Computed properties of ZrTi7N8 (C2/m)

The starting structure is that of TiN (Fm-3m), with 1/8 of the Ti replaced by Zr in one ordered arrangement.

The geometry is from PBEsol (Quantum ESPRESSO, 40 Ry cutoff) under symmetry constraints. Values from the machine-learned potential PET-OMat-S follow a separate relaxation.

Computing times, on virtual CPUs of a shared server
Method | k-points | One run
PBEsol (Quantum ESPRESSO) | 6×6×6 | 3.5 min on 8 CPUs
rSCAN (VASP) | 6×6×6 | not given
PET-OMat-S | n/a | under 1 s on 1 CPU
One run is the wall time to compute the 16-atom cell from scratch, at fixed geometry with those k-points, plus any analysis of its bands, orbitals and charges, which differs between methods.

The density of states is a broadened average over interpolated bands, and can be 20% or more from the value at the Fermi level itself.

The crystal is monoclinic (C2/m). Its primitive cell in extended XYZ format, in Å:
16
Lattice="3.0045 -5.2191 -0.0001 6.0221 -0.0001 -0.0001 -1.5007 0.8677 4.9045" pbc="T T T"
N 0.753 -0.436 1.238
N 2.216 -3.069 1.195
N 2.221 -1.284 3.722
N 3.76 -3.962 3.709
N 5.305 -3.067 1.183
N 3.766 -0.389 1.195
N 6.772 -3.916 3.666
N 5.31 -1.282 3.709
Ti 6.786 -3.924 0.019
Ti 5.287 -1.271 0
Ti -0.75 0.434 2.452
Ti 0.752 -2.176 2.452
Ti 0.74 -0.428 4.885
Ti 3.739 -3.948 0
Ti 2.261 0.434 2.452
Zr 3.763 -2.176 2.452

Method | Formation energy (eV/atom) | Volume per atom (Å³) | Bulk modulus (GPa) | Density of states within 0.4 eV of E_F (states/eV per atom)
PBEsol | −1.936 | 9.63 | n/a | 0.40
PET-OMat-S | −1.762 | 9.96 | 265 | n/a

It has no band gap in PBEsol, and the states at the Fermi level are mainly Ti d.

At 0 K, PET-OMat-S finds no imaginary vibration in a supercell of 32 atoms.